Relaxed structures: C7H4Cl2O

In C7H4Cl2O, every Cl atom was replaced by Br or I. Each began in the structure of C7H4Cl2O, and the atoms and the lattice relaxed within its symmetry.

C7H4Cl2O (P21), relaxed in vdW-DF3-opt1 (Quantum ESPRESSO):
{"group": "P2_1", "cell": {"a": 3.687, "b": 14.768, "c": 6.05, "beta": 92.85}, "sites": [["C", "2a", 0.0242, 0.5476, 0.8799], ["C", "2a", 0.1073, 0.3843, 0.7937], ["C", "2a", 0.1447, 0.4755, 0.7342], ["C", "2a", 0.2176, 0.3167, 0.6523], ["C", "2a", 0.2936, 0.4989, 0.5333], ["C", "2a", 0.3613, 0.3409, 0.449], ["C", "2a", 0.3994, 0.4315, 0.3896], ["Cl", "2a", 0.1784, 0.2044, 0.7284], ["Cl", "2a", 0.4955, 0.2585, 0.2672], ["H", "2a", 0.0106, 0.8667, 0.0488], ["H", "2a", 0.0795, 0.6183, 0.8223], ["H", "2a", 0.3232, 0.5705, 0.4878], ["H", "2a", 0.4804, 0.9489, 0.767], ["O", "2a", 0.1316, 0.0348, 0.9479]]}

C7H4Br2O (P21), relaxed in HSE06+D3 (VASP):
{"group": "P2_1", "cell": {"a": 4.009, "b": 15.018, "c": 6.423, "beta": 90.58}, "sites": [["Br", "2a", 0.2049, 0.1991, 0.7244], ["Br", "2a", 0.4753, 0.7678, 0.7333], ["C", "2a", 0.0143, 0.5398, 0.8932], ["C", "2a", 0.118, 0.3826, 0.7937], ["C", "2a", 0.1413, 0.473, 0.7479], ["C", "2a", 0.2355, 0.3202, 0.6541], ["C", "2a", 0.2834, 0.501, 0.5622], ["C", "2a", 0.3732, 0.349, 0.4665], ["C", "2a", 0.3985, 0.439, 0.4208], ["H", "2a", 0.0062, 0.3619, 0.9386], ["H", "2a", 0.0495, 0.6097, 0.8442], ["H", "2a", 0.3025, 0.5714, 0.5272], ["H", "2a", 0.4897, 0.9601, 0.7235], ["O", "2a", 0.1236, 0.0229, 0.9435]]}

C7H4Br2O (P21), relaxed in rVV10 (our DFT code):
{"group": "P2_1", "cell": {"a": 3.868, "b": 14.917, "c": 6.322, "beta": 92.08}, "sites": [["Br", "2a", 0.1997, 0.1948, 0.7295], ["Br", "2a", 0.4723, 0.7633, 0.7419], ["C", "2a", 0.0295, 0.5423, 0.8975], ["C", "2a", 0.1236, 0.3826, 0.7973], ["C", "2a", 0.1524, 0.4744, 0.7501], ["C", "2a", 0.2382, 0.3189, 0.6552], ["C", "2a", 0.2971, 0.502, 0.5601], ["C", "2a", 0.3779, 0.3473, 0.464], ["C", "2a", 0.4083, 0.4384, 0.4162], ["H", "2a", 0.0101, 0.3622, 0.9449], ["H", "2a", 0.0699, 0.6132, 0.8481], ["H", "2a", 0.3199, 0.5732, 0.5239], ["H", "2a", 0.4777, 0.959, 0.7308], ["O", "2a", 0.112, 0.0259, 0.9355]]}

C7H4Br2O (P21), relaxed in r2SCAN+D3(BJ) (our DFT code):
{"group": "P2_1", "cell": {"a": 3.896, "b": 14.885, "c": 6.36, "beta": 92.33}, "sites": [["Br", "2a", 0.2127, 0.1965, 0.7333], ["Br", "2a", 0.4662, 0.7656, 0.7281], ["C", "2a", 0.0235, 0.5409, 0.9004], ["C", "2a", 0.1293, 0.3824, 0.802], ["C", "2a", 0.1512, 0.4738, 0.7548], ["C", "2a", 0.2459, 0.3193, 0.662], ["C", "2a", 0.2906, 0.5019, 0.5672], ["C", "2a", 0.3817, 0.3482, 0.4729], ["C", "2a", 0.405, 0.4392, 0.4255], ["H", "2a", 0.0193, 0.3617, 0.9478], ["H", "2a", 0.0572, 0.6117, 0.8513], ["H", "2a", 0.307, 0.573, 0.5311], ["H", "2a", 0.4853, 0.9599, 0.72], ["O", "2a", 0.1137, 0.0234, 0.936]]}

C7H4Br2O (P21), relaxed in vdW-DF3-opt1 (Quantum ESPRESSO):
{"group": "P2_1", "cell": {"a": 3.803, "b": 14.833, "c": 6.273, "beta": 92.97}, "sites": [["Br", "2a", 0.2036, 0.1945, 0.7346], ["Br", "2a", 0.4716, 0.7623, 0.7349], ["C", "2a", 0.0279, 0.5428, 0.9], ["C", "2a", 0.1248, 0.3826, 0.8026], ["C", "2a", 0.1528, 0.4745, 0.7537], ["C", "2a", 0.2405, 0.3184, 0.661], ["C", "2a", 0.2973, 0.502, 0.5631], ["C", "2a", 0.3799, 0.3467, 0.4689], ["C", "2a", 0.4094, 0.4381, 0.4196], ["H", "2a", 0.0095, 0.3622, 0.9523], ["H", "2a", 0.0671, 0.6145, 0.849], ["H", "2a", 0.319, 0.5742, 0.5258], ["H", "2a", 0.4754, 0.9585, 0.7297], ["O", "2a", 0.114, 0.0262, 0.9325]]}

C7H4I2O (P21), relaxed in rVV10 (our DFT code):
{"group": "P2_1", "cell": {"a": 4.104, "b": 15.225, "c": 6.569, "beta": 91.22}, "sites": [["C", "2a", 0.0328, 0.5362, 0.909], ["C", "2a", 0.1279, 0.382, 0.7959], ["C", "2a", 0.1559, 0.4729, 0.7615], ["C", "2a", 0.2453, 0.3223, 0.6543], ["C", "2a", 0.3034, 0.5038, 0.5841], ["C", "2a", 0.389, 0.3541, 0.4758], ["C", "2a", 0.4189, 0.4446, 0.441], ["H", "2a", 0.012, 0.3597, 0.9343], ["H", "2a", 0.0626, 0.6065, 0.8655], ["H", "2a", 0.3261, 0.5743, 0.5576], ["H", "2a", 0.4668, 0.9681, 0.6968], ["I", "2a", 0.1976, 0.1864, 0.7251], ["I", "2a", 0.4461, 0.7695, 0.756], ["O", "2a", 0.0963, 0.0171, 0.929]]}

C7H4I2O (P21), relaxed in r2SCAN+D3(BJ) (our DFT code):
{"group": "P2_1", "cell": {"a": 4.153, "b": 15.187, "c": 6.61, "beta": 91.11}, "sites": [["C", "2a", 0.0333, 0.5351, 0.9109], ["C", "2a", 0.1328, 0.3819, 0.7981], ["C", "2a", 0.1586, 0.4724, 0.7644], ["C", "2a", 0.2498, 0.3225, 0.6579], ["C", "2a", 0.3035, 0.5037, 0.5898], ["C", "2a", 0.3911, 0.3547, 0.4815], ["C", "2a", 0.4191, 0.4451, 0.4482], ["H", "2a", 0.0192, 0.3593, 0.9346], ["H", "2a", 0.0608, 0.6053, 0.8684], ["H", "2a", 0.3241, 0.574, 0.5642], ["H", "2a", 0.4687, 0.9688, 0.6877], ["I", "2a", 0.2038, 0.188, 0.7259], ["I", "2a", 0.4445, 0.7716, 0.7463], ["O", "2a", 0.0942, 0.0152, 0.9311]]}

C7H4I2O (P21), relaxed in vdW-DF3-opt1 (Quantum ESPRESSO):
{"group": "P2_1", "cell": {"a": 4.043, "b": 15.115, "c": 6.511, "beta": 92.03}, "sites": [["C", "2a", 0.0336, 0.5368, 0.91], ["C", "2a", 0.1291, 0.3818, 0.7988], ["C", "2a", 0.1576, 0.473, 0.7631], ["C", "2a", 0.2472, 0.3215, 0.6575], ["C", "2a", 0.3056, 0.504, 0.5852], ["C", "2a", 0.3908, 0.3533, 0.478], ["C", "2a", 0.421, 0.4443, 0.4421], ["H", "2a", 0.0109, 0.3595, 0.9391], ["H", "2a", 0.0638, 0.6082, 0.8653], ["H", "2a", 0.3286, 0.5755, 0.5582], ["H", "2a", 0.4633, 0.9677, 0.6978], ["I", "2a", 0.2013, 0.1859, 0.7281], ["I", "2a", 0.4485, 0.7683, 0.7522], ["O", "2a", 0.0968, 0.0178, 0.9276]]}

C7H4Br2O (P21), held on the lattice of C7H4Cl2O, relaxed in HSE06+D3 (VASP):
{"group": "P2_1", "cell": {"a": 3.893, "b": 14.904, "c": 6.202, "beta": 90.51}, "sites": [["Br", "2a", 0.1859, 0.198, 0.7233], ["Br", "2a", 0.4753, 0.7627, 0.7494], ["C", "2a", 0.0259, 0.5432, 0.8886], ["C", "2a", 0.1172, 0.3837, 0.7921], ["C", "2a", 0.1508, 0.4743, 0.7415], ["C", "2a", 0.2309, 0.3194, 0.6492], ["C", "2a", 0.2999, 0.5005, 0.5486], ["C", "2a", 0.3763, 0.3465, 0.4546], ["C", "2a", 0.412, 0.4365, 0.4043], ["H", "2a", 0.0006, 0.8644, 0.0575], ["H", "2a", 0.0641, 0.613, 0.8342], ["H", "2a", 0.3263, 0.5711, 0.5103], ["H", "2a", 0.4693, 0.9561, 0.7452], ["O", "2a", 0.1149, 0.0281, 0.9407]]}

C7H4Br2O (P21), held on the lattice of C7H4Cl2O, relaxed in rVV10 (our DFT code):
{"group": "P2_1", "cell": {"a": 3.757, "b": 14.797, "c": 6.115, "beta": 92.11}, "sites": [["Br", "2a", 0.1827, 0.1936, 0.7245], ["Br", "2a", 0.47, 0.7596, 0.7589], ["C", "2a", 0.0306, 0.5448, 0.8914], ["C", "2a", 0.1171, 0.3833, 0.7932], ["C", "2a", 0.1533, 0.4754, 0.7419], ["C", "2a", 0.2308, 0.3181, 0.6478], ["C", "2a", 0.3037, 0.5019, 0.5452], ["C", "2a", 0.3777, 0.3455, 0.4503], ["C", "2a", 0.4139, 0.4368, 0.3982], ["H", "2a", 0.0031, 0.8639, 0.0544], ["H", "2a", 0.0687, 0.6158, 0.8372], ["H", "2a", 0.3319, 0.5734, 0.5065], ["H", "2a", 0.4669, 0.9562, 0.7538], ["O", "2a", 0.1099, 0.0291, 0.9336]]}

C7H4Br2O (P21), held on the lattice of C7H4Cl2O, relaxed in r2SCAN+D3(BJ) (our DFT code):
{"group": "P2_1", "cell": {"a": 3.772, "b": 14.875, "c": 6.111, "beta": 92.11}, "sites": [["Br", "2a", 0.1794, 0.197, 0.7266], ["Br", "2a", 0.4715, 0.761, 0.7501], ["C", "2a", 0.0313, 0.5441, 0.8915], ["C", "2a", 0.1176, 0.3841, 0.7953], ["C", "2a", 0.1544, 0.475, 0.7432], ["C", "2a", 0.23, 0.3192, 0.6515], ["C", "2a", 0.3036, 0.5007, 0.5476], ["C", "2a", 0.377, 0.3459, 0.4548], ["C", "2a", 0.4135, 0.4361, 0.4023], ["H", "2a", 0.0018, 0.8652, 0.0531], ["H", "2a", 0.0715, 0.6141, 0.8367], ["H", "2a", 0.3314, 0.5714, 0.5084], ["H", "2a", 0.4681, 0.955, 0.749], ["O", "2a", 0.1102, 0.0289, 0.9365]]}

C7H4Br2O (P21), held on the lattice of C7H4Cl2O, relaxed in vdW-DF3-opt1 (Quantum ESPRESSO):
{"group": "P2_1", "cell": {"a": 3.686, "b": 14.757, "c": 6.06, "beta": 92.84}, "sites": [["Br", "2a", 0.184, 0.1939, 0.7293], ["Br", "2a", 0.4682, 0.7588, 0.7525], ["C", "2a", 0.0323, 0.5452, 0.8942], ["C", "2a", 0.1182, 0.3835, 0.7987], ["C", "2a", 0.1555, 0.4754, 0.7455], ["C", "2a", 0.2324, 0.3179, 0.6535], ["C", "2a", 0.3068, 0.5016, 0.5478], ["C", "2a", 0.3801, 0.345, 0.4548], ["C", "2a", 0.4169, 0.4361, 0.4009], ["H", "2a", 0.0048, 0.8643, 0.0466], ["H", "2a", 0.0718, 0.6168, 0.838], ["H", "2a", 0.3354, 0.5739, 0.5081], ["H", "2a", 0.4614, 0.9552, 0.7535], ["O", "2a", 0.1101, 0.03, 0.9301]]}
